NiIrGe2 (P21/c)

NiIrGe2 was modelled from NiGe (Pnma) by making a 2 + 2 superlattice of Ni and Ir (010) planes.

r2SCAN: meta-GGA DFT (VASP), gave the structure
PBEsol: plane-wave DFT (GPAW), relaxed for itself

Computing times, on virtual CPUs of a shared Intel Xeon server
Method | k-points | One run
r2SCAN (VASP) | 6×6×5 | not given
PBEsol (GPAW) | 6×6×5 | 7.6 min on 8 CPUs
One run is the wall time to compute the 16-atom cell from scratch, at fixed geometry with those k-points, plus any analysis of its bands, orbitals and charges, which differs between methods.

The properties listed below are for a state with no moment on Ni. Optical values are for the mean permittivity over polarisations, from direct transitions, broadened by 0.1 eV or more, and lack excitons, local fields and phonons. They have a k-mesh of their own (8×8×8), which can leave them a few per cent off. Free electrons have Gaussian fillings of 0.2 eV here, and an assumed damping of 0.1 eV. In tests on known metals, the reflectance of orange or red light was typically 5 points off, but up to 30 in coloured ones such as copper and gold. In tests on known crystals, the index and extinction at 193 nm were typically 0.1 off, and at times 0.6. The density of states is a broadened average over interpolated bands, and can be 20% or more from the value at the Fermi level itself.

The crystal is monoclinic (P21/c). Its primitive cell in extended XYZ format, in Å:
16
Lattice="0 -5.5278 -0.0105 -6.117 0 0 0 -0.0137 -6.8503" pbc="T T T"
Ir -1.841 -2.795 -6.064
Ir -4.276 -2.753 -4.222
Ir -4.9 -5.517 -4.227
Ir -1.217 -0.031 -6.059
Ni -1.858 -2.743 -2.506
Ni -4.259 -2.792 -0.93
Ni -4.917 -0.028 -0.924
Ni -1.2 -5.507 -2.511
Ge -5.583 -1.738 -6.055
Ge -5.71 -1.71 -2.527
Ge -0.534 -3.81 -4.231
Ge -0.407 -3.825 -0.909
Ge -2.524 -1.046 -4.226
Ge -2.651 -1.061 -0.904
Ge -3.593 -4.502 -6.06
Ge -3.466 -4.474 -2.532

Property | Method and value
Formation energy (eV/atom) | r2SCAN gives −0.331, PBEsol gives −0.373
Volume per atom (Å³) | r2SCAN gives 14.48, PBEsol gives 14.28
Reflectance at 589 nm (%) | r2SCAN gives 50.2, PBEsol gives 50.3
Refractive index at 589 nm | r2SCAN gives 3.83, PBEsol gives 3.73
Extinction coefficient at 193 nm | r2SCAN gives 2.55, PBEsol gives 2.57
Density of states within 0.4 eV of E_F (states/eV per atom) | r2SCAN gives 0.31, PBEsol gives 0.33

It has no band gap in r2SCAN, and the states at the Fermi level are mainly Ir d and Ni d.